Relaxed structures: MgZn4Se5

Films of MgZn4Se5 with (100) faces were cut to different thicknesses. Each has the bulk's composition, and bare surfaces. Indices refer to the conventional cell of the ordered crystal (I-4). On the cubic axes of the simpler crystal in which Mg and Zn aren't told apart, (100) is of the type {310}. The in-plane lattice was held at the bulk's, and all atoms relaxed.

MgZn4Se5 (I-4), relaxed in PBEsol:
{"group": "I-4", "cell": {"a": 8.999, "c": 5.7}, "sites": [["Mg", "2d", 0, 0.5, 0.75], ["Se", "2b", 0, 0, 0.5], ["Se", "8g", 0.1043, 0.7062, 0.0114], ["Zn", "8g", 0.0996, 0.1971, 0.2492]]}

The (100) surface of MgZn4Se5 (I-4), 4.5 Å film, relaxed in HSE06:
10
Lattice="9.0921 0 0 0 5.7554 0 0 0 16.7119" pbc="T T F"
Se 1.23 0.268 6.454
Se 7.102 2.751 7.232
Zn 2.941 1.304 7.837
Zn 2.069 4.447 7.935
Mg 0 1.534 8.356
Se 4.546 5.387 8.356
Zn 7.023 4.447 8.777
Zn 6.151 1.304 8.875
Se 1.99 2.751 9.48
Se 7.862 0.268 10.258

The (100) surface of MgZn4Se5 (I-4), 4.5 Å film, relaxed in PBEsol:
10
Lattice="8.9992 0 0 0 5.6997 0 0 0 16.7119" pbc="T T F"
Se 1.234 0.27 6.455
Se 7.023 2.747 7.197
Zn 2.899 1.279 7.9
Zn 2.048 4.402 7.94
Mg 0 1.531 8.356
Se 4.5 5.297 8.356
Zn 6.1 1.279 8.812
Zn 6.951 4.402 8.772
Se 1.976 2.747 9.515
Se 7.765 0.27 10.257

The (100) surface of MgZn4Se5 (I-4), 4.5 Å film, relaxed in r2SCAN:
10
Lattice="9.0448 0 0 0 5.7265 0 0 0 16.7119" pbc="T T F"
Se 1.226 0.254 6.46
Se 7.065 2.749 7.216
Zn 2.908 1.293 7.866
Zn 2.072 4.426 7.945
Mg 0 1.531 8.356
Se 4.522 5.361 8.356
Zn 6.137 1.293 8.846
Zn 6.972 4.426 8.767
Se 1.98 2.749 9.496
Se 7.819 0.254 10.251

The (100) surface of MgZn4Se5 (I-4), 9.0 Å film, relaxed in HSE06:
20
Lattice="9.0921 0 0 0 5.7554 0 0 0 21.2117" pbc="T T F"
Se 0.921 0.011 6.184
Se 7.247 3.062 7.2
Zn 5.762 1.395 7.532
Zn 2.246 4.667 7.644
Mg 0.055 1.433 8.003
Se 4.47 5.548 8.522
Se 1.894 2.858 9.227
Zn 6.463 4.11 9.28
Se 8.161 5.711 10.07
Zn 3.661 1.42 10.26
Zn 0.885 4.297 10.952
Se 5.477 2.834 11.141
Zn 7.175 1.232 11.931
Se 2.652 5.736 11.985
Se 0.076 2.67 12.69
Mg 4.491 4.311 13.208
Zn 2.3 1.79 13.568
Zn 7.876 4.273 13.679
Se 6.391 0.184 14.012
Se 3.625 2.889 15.028

The (100) surface of MgZn4Se5 (I-4), 9.0 Å film, relaxed in PBEsol:
20
Lattice="8.9992 0 0 0 5.6997 0 0 0 21.2117" pbc="T T F"
Se 0.794 5.584 6.245
Se 7.186 3.085 7.199
Zn 5.723 1.431 7.644
Zn 2.221 4.648 7.707
Mg 0.044 1.427 8.027
Se 4.418 5.496 8.552
Se 1.9 2.819 9.243
Zn 6.4 4.073 9.277
Se 8.064 5.664 10.086
Zn 3.635 1.397 10.283
Zn 0.864 4.247 10.928
Se 5.435 2.814 11.126
Zn 7.099 1.224 11.935
Se 2.6 5.669 11.968
Se 0.081 2.646 12.66
Mg 4.456 4.277 13.185
Zn 2.279 1.798 13.505
Zn 7.776 4.281 13.568
Se 6.313 0.235 14.013
Se 3.705 2.734 14.966

The (100) surface of MgZn4Se5 (I-4), 9.0 Å film, relaxed in r2SCAN:
20
Lattice="9.0448 0 0 0 5.7265 0 0 0 21.2117" pbc="T T F"
Se 0.909 5.71 6.201
Se 7.204 3.06 7.208
Zn 5.73 1.409 7.586
Zn 2.229 4.646 7.673
Mg 0.05 1.424 8.01
Se 4.442 5.52 8.534
Se 1.89 2.839 9.234
Zn 6.425 4.093 9.284
Se 8.116 5.682 10.075
Zn 3.643 1.409 10.267
Zn 0.879 4.272 10.945
Se 5.451 2.819 11.136
Zn 7.142 1.23 11.928
Se 2.633 5.702 11.977
Se 0.08 2.657 12.678
Mg 4.472 4.287 13.201
Zn 2.293 1.783 13.539
Zn 7.837 4.272 13.625
Se 6.363 0.197 14.004
Se 3.613 2.847 15.011

The (100) surface of MgZn4Se5 (I-4), 13.5 Å film, relaxed in HSE06:
30
Lattice="9.0921 0 0 0 5.7554 0 0 0 25.7115" pbc="T T F"
Se 0.94 0.034 6.164
Se 7.259 3.08 7.166
Zn 5.753 1.431 7.511
Zn 2.204 4.652 7.648
Mg 0.051 1.435 7.989
Se 4.463 5.558 8.473
Zn 6.492 4.183 9.225
Se 1.848 2.873 9.255
Se 8.203 5.742 10.066
Zn 3.627 1.423 10.201
Se 5.514 2.782 11.014
Zn 0.87 4.293 11.032
Zn 7.345 1.374 11.91
Se 2.646 0.008 11.957
Se 0 2.862 12.856
Mg 4.546 4.297 12.856
Se 6.446 0.008 13.755
Zn 1.748 1.374 13.801
Se 3.578 2.782 14.698
Zn 8.222 4.293 14.68
Zn 5.465 1.423 15.51
Se 0.89 5.742 15.646
Se 7.244 2.873 16.457
Zn 2.6 4.183 16.487
Se 4.629 5.558 17.238
Mg 9.041 1.435 17.723
Zn 6.888 4.652 18.064
Zn 3.34 1.431 18.201
Se 1.833 3.08 18.545
Se 8.152 0.034 19.548

The (100) surface of MgZn4Se5 (I-4), 13.5 Å film, relaxed in PBEsol:
30
Lattice="8.9992 0 0 0 5.6997 0 0 0 25.7115" pbc="T T F"
Se 0.823 5.621 6.234
Se 7.195 3.1 7.198
Zn 5.718 1.454 7.642
Zn 2.167 4.622 7.73
Mg 0.04 1.427 8.033
Se 4.407 5.497 8.513
Se 1.845 2.839 9.303
Zn 6.425 4.151 9.255
Se 8.115 5.689 10.103
Zn 3.604 1.4 10.227
Se 5.473 2.747 11.02
Zn 0.861 4.253 11.046
Zn 7.279 1.366 11.926
Se 2.604 0.019 11.96
Se 0 2.846 12.856
Mg 4.5 4.257 12.856
Se 6.395 0.019 13.752
Zn 1.72 1.366 13.785
Se 3.527 2.747 14.691
Zn 8.139 4.253 14.666
Zn 5.395 1.4 15.485
Se 0.885 5.689 15.608
Se 7.154 2.839 16.408
Zn 2.574 4.151 16.457
Se 4.592 5.497 17.198
Mg 8.959 1.427 17.678
Zn 6.833 4.622 17.982
Zn 3.281 1.454 18.07
Se 1.805 3.1 18.514
Se 8.176 5.621 19.478

The (100) surface of MgZn4Se5 (I-4), 13.5 Å film, relaxed in r2SCAN:
30
Lattice="9.0448 0 0 0 5.7265 0 0 0 25.7115" pbc="T T F"
Se 0.933 0.008 6.192
Se 7.218 3.076 7.187
Zn 5.726 1.439 7.575
Zn 2.188 4.629 7.689
Mg 0.05 1.427 8.008
Se 4.437 5.528 8.494
Zn 6.456 4.166 9.241
Se 1.844 2.856 9.279
Se 8.16 5.711 10.083
Zn 3.612 1.412 10.215
Se 5.491 2.764 11.018
Zn 0.867 4.272 11.041
Zn 7.312 1.368 11.915
Se 2.626 0.013 11.961
Se 0 2.851 12.856
Mg 4.522 4.274 12.856
Se 6.418 0.013 13.75
Zn 1.732 1.368 13.797
Se 3.553 2.764 14.693
Zn 8.178 4.272 14.67
Zn 5.433 1.412 15.496
Se 0.885 5.711 15.629
Se 7.2 2.856 16.432
Zn 2.588 4.166 16.471
Se 4.608 5.528 17.218
Mg 8.995 1.427 17.704
Zn 6.857 4.629 18.022
Zn 3.319 1.439 18.137
Se 1.827 3.076 18.525
Se 8.112 0.008 19.519

The (100) surface of MgZn4Se5 (I-4), 18.0 Å film, relaxed in HSE06:
40
Lattice="9.0921 0 0 0 5.7554 0 0 0 30.2113" pbc="T T F"
Se 0.937 0.045 6.148
Se 7.266 3.087 7.139
Zn 5.761 1.436 7.479
Zn 2.203 4.659 7.627
Mg 0.052 1.444 7.977
Se 4.469 5.564 8.438
Se 1.85 2.885 9.238
Zn 6.496 4.187 9.197
Se 8.197 5.749 10.052
Zn 3.634 1.429 10.165
Se 5.519 2.786 10.984
Zn 0.869 4.307 11.015
Se 2.656 0.022 11.926
Zn 7.331 1.368 11.904
Se 9.081 2.864 12.83
Mg 4.551 4.298 12.825
Se 6.419 0.022 13.763
Zn 1.782 1.428 13.754
Zn 8.182 4.292 14.641
Se 3.613 2.806 14.687
Se 0.933 5.684 15.525
Zn 5.456 1.414 15.57
Se 7.219 2.899 16.448
Zn 2.764 4.306 16.457
Mg 9.087 1.42 17.386
Se 4.557 5.742 17.381
Se 1.89 2.9 18.286
Zn 6.308 4.245 18.307
Zn 3.677 1.429 19.196
Se 8.12 5.663 19.228
Zn 0.912 4.306 20.046
Se 5.441 2.871 20.159
Se 2.696 0.007 20.973
Zn 7.142 1.309 21.014
Se 0.077 2.686 21.773
Mg 4.494 4.322 22.234
Zn 2.343 1.781 22.585
Zn 7.877 4.314 22.733
Se 6.372 0.21 23.072
Se 3.609 2.923 24.064

The (100) surface of MgZn4Se5 (I-4), 18.0 Å film, relaxed in PBEsol:
40
Lattice="8.9992 0 0 0 5.6997 0 0 0 30.2113" pbc="T T F"
Se 0.802 5.632 6.242
Se 7.188 3.106 7.19
Zn 5.711 1.458 7.63
Zn 2.151 4.629 7.731
Mg 0.026 1.436 8.046
Se 4.399 5.501 8.5
Zn 6.417 4.154 9.246
Se 1.834 2.85 9.309
Se 8.097 5.692 10.113
Zn 3.599 1.404 10.213
Se 5.467 2.75 11.01
Zn 0.85 4.266 11.054
Zn 7.254 1.357 11.942
Se 2.604 0.033 11.954
Mg 4.498 4.26 12.844
Se 8.983 2.841 12.852
Se 6.36 0.035 13.786
Zn 1.752 1.42 13.77
Zn 8.098 4.255 14.641
Se 3.569 2.767 14.7
Se 0.93 5.617 15.511
Zn 5.401 1.405 15.57
Se 7.139 2.885 16.426
Zn 2.748 4.27 16.441
Mg 0.001 1.41 17.367
Se 4.516 5.691 17.36
Se 1.895 2.883 18.257
Zn 6.244 4.207 18.269
Zn 3.65 1.416 19.158
Se 8.031 5.599 19.201
Zn 0.901 4.254 19.998
Se 5.402 2.843 20.098
Se 2.665 0 20.902
Zn 7.082 1.304 20.965
Se 0.1 2.651 21.711
Mg 4.474 4.286 22.165
Zn 2.349 1.78 22.48
Zn 7.788 4.308 22.581
Se 6.31 0.256 23.021
Se 3.698 2.782 23.969

The (100) surface of MgZn4Se5 (I-4), 18.0 Å film, relaxed in r2SCAN:
40
Lattice="9.0448 0 0 0 5.7265 0 0 0 30.2113" pbc="T T F"
Se 0.924 0.019 6.189
Se 7.221 3.083 7.171
Zn 5.729 1.444 7.552
Zn 2.182 4.636 7.68
Mg 0.046 1.436 8.008
Se 4.438 5.533 8.469
Zn 6.456 4.17 9.224
Se 1.842 2.868 9.274
Se 8.151 5.717 10.081
Zn 3.616 1.418 10.189
Se 5.493 2.767 11
Zn 0.863 4.286 11.037
Se 2.635 0.027 11.941
Zn 7.295 1.361 11.921
Se 9.033 2.851 12.841
Mg 4.527 4.277 12.837
Se 6.39 0.028 13.773
Zn 1.768 1.422 13.762
Zn 8.139 4.272 14.641
Se 3.591 2.786 14.693
Se 0.931 5.65 15.518
Zn 5.428 1.409 15.57
Se 7.177 2.891 16.438
Zn 2.754 4.285 16.449
Mg 9.04 1.413 17.374
Se 4.534 5.715 17.37
Se 1.888 2.89 18.27
Zn 6.272 4.225 18.291
Zn 3.659 1.423 19.174
Se 8.074 5.631 19.211
Zn 0.906 4.281 20.022
Se 5.416 2.854 20.13
Se 2.681 0.004 20.938
Zn 7.111 1.307 20.987
Se 0.084 2.67 21.742
Mg 4.476 4.299 22.203
Zn 2.341 1.773 22.532
Zn 7.838 4.307 22.659
Se 6.346 0.22 23.041
Se 3.599 2.883 24.023
